Relaxed structures: Hg3SeTe2

The Se and Te atoms of Hg3SeTe2 were arranged in different patterns on the sites that they share. All patterns used one cell of 12 atoms with 6 of these sites, and the atoms and the lattice relaxed.

Hg3SeTe2 (Cm), Imm2 order, relaxed in r2SCAN (VASP):
{"group": "Cm", "cell": {"a": 7.89, "b": 13.699, "c": 4.564, "beta": 125.34}, "sites": [["Hg", "2a", 0.4291, 0, 0.0227], ["Hg", "4b", 0.4053, 0.3413, 0.999], ["Se", "2a", 0.1607, 0.5, 0.7545], ["Te", "4b", 0.1655, 0.166, 0.7592]]}

Hg3SeTe2 (Cm), Imm2 order, relaxed in PBEsol (VASP):
{"group": "Cm", "cell": {"a": 7.823, "b": 13.575, "c": 4.522, "beta": 125.31}, "sites": [["Hg", "2a", 0.3912, 0, 0.9765], ["Hg", "4b", 0.4162, 0.3407, 0.0014], ["Se", "2a", 0.1601, 0, 0.2452], ["Te", "4b", 0.1558, 0.3341, 0.2409]]}

Hg3SeTe2 (Cm), Cm order, relaxed in r2SCAN (VASP):
{"group": "Cm", "cell": {"a": 7.896, "b": 13.688, "c": 7.899, "beta": 109.4}, "sites": [["Hg", "2a", 0.2421, 0.5, 0.0077], ["Hg", "2a", 0.2466, 0, 0.5062], ["Hg", "4b", 0.2426, 0.334, 0.4839], ["Hg", "4b", 0.2552, 0.1736, 0.0101], ["Se", "4b", 0.1215, 0.3345, 0.1235], ["Te", "2a", 0.124, 0.5, 0.6263], ["Te", "2a", 0.1247, 0, 0.1271], ["Te", "4b", 0.1221, 0.1697, 0.6275]]}

Hg3SeTe2 (Cm), Cm order, relaxed in PBEsol (VASP):
{"group": "Cm", "cell": {"a": 7.827, "b": 13.567, "c": 7.831, "beta": 109.4}, "sites": [["Hg", "2a", 0.2418, 0.5, 0.0085], ["Hg", "2a", 0.247, 0, 0.5056], ["Hg", "4b", 0.2424, 0.334, 0.4841], ["Hg", "4b", 0.2555, 0.1734, 0.0097], ["Se", "4b", 0.1216, 0.3343, 0.1235], ["Te", "2a", 0.1243, 0.5, 0.6269], ["Te", "2a", 0.1245, 0, 0.1267], ["Te", "4b", 0.122, 0.1695, 0.6275]]}
